Computed properties of ZrTa5Ir2 (P-4m2)

ZrTa5Ir2 was modelled from Nb3Ir (Pm-3n) by replacing Nb by Zr, then replacing 83.3% of the Zr by Ta in an ordered pattern.

Method
We optimised the atoms and lattice with plane-wave r2SCAN in VASP, keeping the symmetry. For comparison we relaxed it with PBEsol (VASP), the machine-learned potential PET-OMat-S and BEEF-vdW (VASP).

Computing times, on virtual CPUs of a shared Intel Xeon server
Method | k-points | One run
r2SCAN (VASP) | 7×7×7 | 3.9 min on 1 CPU
PBEsol (VASP) | 7×7×7 | 2.6 min on 1 CPU
BEEF-vdW (VASP) | 7×7×7 | 2.6 min on 1 CPU
PET-OMat-S | n/a | under 1 s on 1 CPU
One run is the wall time to compute the 8-atom cell from scratch, at fixed geometry with those k-points, plus any analysis of its bands, orbitals and charges, which differs between methods.

BEEF-vdW is a GGA with nonlocal correlation for dispersion forces, fitted with surface chemistry in mind. The density of states is a broadened average over interpolated bands, and can be 20% or more from the value at the Fermi level itself.

Structure
data_ZrTa5Ir2
_symmetry_space_group_name_H-M 'P-4m2'
_symmetry_Int_Tables_number 115
_cell_length_a 5.184
_cell_length_b 5.184
_cell_length_c 5.179
_cell_angle_alpha 90
_cell_angle_beta 90
_cell_angle_gamma 90
loop_
_atom_site_label
_atom_site_fract_x
_atom_site_fract_y
_atom_site_fract_z
Ta1 0.2488 0 0.2508
Ta2 0.5 0.5 0.5
Zr1 0.5 0.5 0
Ir1 0 0.5 0.2537

Properties
Method | Formation energy (eV/atom) | Volume per atom (Å³) | Bulk modulus (GPa) | Density of states within 0.4 eV of E_F (states/eV per atom)
r2SCAN | −0.511 | 17.40 | n/a | 0.50
PBEsol | −0.459 | 17.07 | n/a | 0.56
PET-OMat-S | −0.459 | 17.65 | 214 | n/a
BEEF-vdW | −0.439 | 17.67 | n/a | 0.58

It has no band gap in r2SCAN, and the states at the Fermi level are mainly Ta d and Ir d.

Stability
At 0 K, PET-OMat-S finds no imaginary vibration in a supercell of 64 atoms. Its r2SCAN energy of mixing from Zr3Ir and Ta3Ir in the Pm-3n structure is +21 meV/atom.